Relaxed structures: HfNbO4

Films of HfNbO4 with (010) faces were cut to different thicknesses. Each has the bulk's composition, and bare surfaces. Indices refer to the conventional cell of the ordered crystal (Pmmn). On the tetragonal axes of the simpler crystal in which Nb and Hf aren't told apart, (010) is of the type {100}. The in-plane lattice was held at the bulk's, and all atoms relaxed.

The (010) surface of HfNbO4 (Pmmn), 3.6 Å film, relaxed in PBE:
12
Lattice="10.3861 0 0 0 3.5743 0 0 0 14.7962" pbc="T T F"
O 5.097 0 6.443
O 10.331 0 6.358
O 2.661 0 6.473
O 7.971 0 6.469
Hf 3.867 1.787 6.944
Nb 9.169 1.787 6.95
Nb 1.217 0 7.847
Hf 6.519 0 7.852
O 2.415 1.787 8.327
O 7.725 1.787 8.323
O 0.055 1.787 8.438
O 5.289 1.787 8.353

The (010) surface of HfNbO4 (Pmmn), 5.4 Å film, relaxed in PBE:
18
Lattice="10.3861 0 0 0 3.5743 0 0 0 16.5925" pbc="T T F"
O 4.89 0 6.297
O 2.406 0 6.583
Hf 3.882 1.787 6.637
O 7.762 0 6.655
O 10.149 0 6.8
Nb 9.087 1.787 7.009
Nb 1.405 0 8.296
Hf 6.517 0 8.296
O 0.415 1.787 8.296
O 2.718 1.787 8.296
O 5.124 1.787 8.296
O 7.508 1.787 8.296
Nb 9.087 1.787 9.584
O 10.149 0 9.793
O 7.762 0 9.937
O 2.406 0 10.01
Hf 3.882 1.787 9.955
O 4.89 0 10.295

The (010) surface of HfNbO4 (Pmmn), 7.2 Å film, relaxed in PBE:
24
Lattice="10.3861 0 0 0 3.5743 0 0 0 18.3887" pbc="T T F"
O 0.407 0 6.323
O 5.569 0 6.365
O 8.469 0 6.443
O 3.123 0 6.486
Hf 4.44 1.787 6.823
Nb 9.747 1.787 6.839
Nb 1.709 0 7.855
Hf 7.051 0 7.862
O 5.901 1.787 8.18
O 3.104 1.787 8.347
O 0.641 1.787 8.379
O 8.397 1.787 8.365
O 1.989 0 10.024
O 7.282 0 10.042
O 9.746 0 10.01
O 4.485 0 10.208
Hf 3.335 1.787 10.527
Nb 8.677 1.787 10.533
Nb 0.639 0 11.55
Hf 5.946 0 11.566
O 1.917 1.787 11.946
O 7.264 1.787 11.903
O 4.817 1.787 12.024
O 9.979 1.787 12.066
